In2AlTe2S2 (P3m1)

The starting structure is that of In2GaS4 (P3m1), with half of the S replaced by Te and Ga replaced by Al in one ordered arrangement.

Structure relaxed by PBE+D3(BJ) in the program Quantum ESPRESSO.

Computing times, on virtual CPUs of a shared server
Method | k-points | One run
PBE+D3(BJ) (Quantum ESPRESSO) | 11×11×3 | 1.9 min on 8 CPUs
r2SCAN+D3(BJ) (VASP) | 11×11×3 | not given
One run is the wall time to compute the 7-atom cell from scratch, at fixed geometry with those k-points, plus any analysis of its bands, orbitals and charges, which differs between methods.

A machine-learned potential finds that this structure, once disturbed, distorts and gains at least 98 meV per atom. The density of states is a broadened average over interpolated bands, and can be 20% or more from the value at the Fermi level itself. The formation energy's elemental references include the S8 molecule.

The crystal is trigonal (P3m1). Its primitive cell in POSCAR format:
In2AlTe2S2
1.0
4.239 0 0
-2.1195 3.6711 0
0 0 12.2635
Al S In Te
1 2 2 2
Direct
0.3333 0.6667 0.372
0 0 0.3746
0.3333 0.6667 0.5684
0.6667 0.3333 0.0171
0 0 0.6429
0 0 0.875
0.3333 0.6667 0.15

Formation energy (eV/atom): PBE+D3(BJ) gives −0.418
Volume per atom (Å³): PBE+D3(BJ) gives 27.26
Density of states at E_F (states/eV per atom): PBE+D3(BJ) gives 0.42

It has no band gap in PBE+D3(BJ).